Crystal record: MgCu3S4 (P4mm)

MgCu3S4 was derived from CdSn3O4 (P4mm; itself made from SnO by substitution) by replacing O by S, then replacing Sn by Cu, then replacing Cd by Mg.

The geometry is from rev-vdW-DF2 (VASP, 500 eV cutoff) under symmetry constraints.

Computing times, on virtual CPUs of a shared server
Method | k-points | One run
rev-vdW-DF2 (VASP) | 6×6×10 | 4 min on 1 CPU
One run is the wall time to compute the 8-atom cell from scratch, at fixed geometry with those k-points, plus any analysis of its bands, orbitals and charges, which differs between methods.

A machine-learned potential finds that this structure, once disturbed, distorts and gains at least 124 meV per atom. The density of states is a broadened average over interpolated bands, and can be 20% or more from the value at the Fermi level itself. The formation energy's elemental references include the S8 molecule.

The crystal is tetragonal (P4mm). Its primitive cell in extended XYZ format, in Å:
8
Lattice="6.3534 0 0 0 6.3534 0 0 0 3.5976" pbc="T T T"
S 4.725 1.628 0.114
S 4.725 4.725 0.114
S 1.628 4.725 0.114
S 1.628 1.628 0.114
Mg 3.177 3.177 2.082
Cu 0 3.177 0.566
Cu 0 0 3.524
Cu 3.177 0 0.566

Formation energy (eV/atom): rev-vdW-DF2 gives −0.322
Volume per atom (Å³): rev-vdW-DF2 gives 18.15
Density of states at E_F (states/eV per atom): rev-vdW-DF2 gives 0.34

It has no band gap in rev-vdW-DF2, and the states at the Fermi level are mainly S p and Cu d.